Relaxed structures: AlZr2NbO8

A uniaxial stress strained AlZr2NbO8 along [001]. Positive strain is tensile. The atoms and the rest of the lattice relaxed, so that the only stress is the imposed one.

AlZr2NbO8 (I-4), unstable to distortion according to a learned potential, relaxed in r2SCAN (VASP):
{"group": "I-4", "cell": {"a": 4.95, "c": 10.445}, "sites": [["Al", "2c", 0, 0.5, 0.25], ["Nb", "2a", 0, 0, 0], ["O", "8g", 0.1854, 0.721, 0.9142], ["O", "8g", 0.1956, 0.2563, 0.3382], ["Zr", "2b", 0, 0, 0.5], ["Zr", "2d", 0, 0.5, 0.75]]}

AlZr2NbO8 (I-4), unstable to distortion according to a learned potential, relaxed in PBEsol (VASP):
{"group": "I-4", "cell": {"a": 4.937, "c": 10.371}, "sites": [["Al", "2c", 0, 0.5, 0.25], ["Nb", "2a", 0, 0, 0], ["O", "8g", 0.1878, 0.7221, 0.9128], ["O", "8g", 0.1982, 0.2566, 0.3398], ["Zr", "2b", 0, 0, 0.5], ["Zr", "2d", 0, 0.5, 0.75]]}

AlZr2NbO8 (I-4), -1% uniaxial strain along [001], relaxed in r2SCAN (VASP):
{"group": "I-4", "cell": {"a": 4.959, "c": 10.341}, "sites": [["Al", "2c", 0, 0.5, 0.25], ["Nb", "2a", 0, 0, 0], ["O", "8g", 0.1853, 0.7213, 0.9135], ["O", "8g", 0.1953, 0.2566, 0.3388], ["Zr", "2b", 0, 0, 0.5], ["Zr", "2d", 0, 0.5, 0.75]]}

AlZr2NbO8 (I-4), -1% uniaxial strain along [001], relaxed in PBEsol (VASP):
{"group": "I-4", "cell": {"a": 4.946, "c": 10.267}, "sites": [["Al", "2c", 0, 0.5, 0.25], ["Nb", "2a", 0, 0, 0], ["O", "8g", 0.1878, 0.7226, 0.912], ["O", "8g", 0.198, 0.2569, 0.3404], ["Zr", "2b", 0, 0, 0.5], ["Zr", "2d", 0, 0.5, 0.75]]}

AlZr2NbO8 (I-4), -2% uniaxial strain along [001], relaxed in r2SCAN (VASP):
{"group": "I-4", "cell": {"a": 4.969, "c": 10.237}, "sites": [["Al", "2c", 0, 0.5, 0.25], ["Nb", "2a", 0, 0, 0], ["O", "8g", 0.1852, 0.7217, 0.9127], ["O", "8g", 0.1949, 0.2569, 0.3394], ["Zr", "2b", 0, 0, 0.5], ["Zr", "2d", 0, 0.5, 0.75]]}

AlZr2NbO8 (I-4), -2% uniaxial strain along [001], relaxed in PBEsol (VASP):
{"group": "I-4", "cell": {"a": 4.956, "c": 10.163}, "sites": [["Al", "2c", 0, 0.5, 0.25], ["Nb", "2a", 0, 0, 0], ["O", "8g", 0.188, 0.7231, 0.9113], ["O", "8g", 0.1978, 0.2573, 0.341], ["Zr", "2b", 0, 0, 0.5], ["Zr", "2d", 0, 0.5, 0.75]]}

AlZr2NbO8 (I-4), -3% uniaxial strain along [001], relaxed in r2SCAN (VASP):
{"group": "I-4", "cell": {"a": 4.98, "c": 10.132}, "sites": [["Al", "2c", 0, 0.5, 0.25], ["Nb", "2a", 0, 0, 0], ["O", "8g", 0.1852, 0.7222, 0.912], ["O", "8g", 0.1945, 0.2571, 0.34], ["Zr", "2b", 0, 0, 0.5], ["Zr", "2d", 0, 0.5, 0.75]]}

AlZr2NbO8 (I-4), -3% uniaxial strain along [001], relaxed in PBEsol (VASP):
{"group": "I-4", "cell": {"a": 4.967, "c": 10.06}, "sites": [["Al", "2c", 0, 0.5, 0.25], ["Nb", "2a", 0, 0, 0], ["O", "8g", 0.1881, 0.7236, 0.9105], ["O", "8g", 0.1977, 0.2577, 0.3416], ["Zr", "2b", 0, 0, 0.5], ["Zr", "2d", 0, 0.5, 0.75]]}

AlZr2NbO8 (I-4), -3% uniaxial strain along [001], other dimensions held, relaxed in r2SCAN (VASP):
{"group": "I-4", "cell": {"a": 4.95, "c": 10.132}, "sites": [["Al", "2c", 0, 0.5, 0.25], ["Nb", "2a", 0, 0, 0], ["O", "8g", 0.1868, 0.7221, 0.9116], ["O", "8g", 0.1964, 0.2589, 0.3404], ["Zr", "2b", 0, 0, 0.5], ["Zr", "2d", 0, 0.5, 0.75]]}

AlZr2NbO8 (I-4), -3% uniaxial strain along [001], other dimensions held, relaxed in PBEsol (VASP):
{"group": "I-4", "cell": {"a": 4.937, "c": 10.06}, "sites": [["Al", "2c", 0, 0.5, 0.25], ["Nb", "2a", 0, 0, 0], ["O", "8g", 0.1898, 0.7237, 0.9101], ["O", "8g", 0.1996, 0.2595, 0.342], ["Zr", "2b", 0, 0, 0.5], ["Zr", "2d", 0, 0.5, 0.75]]}
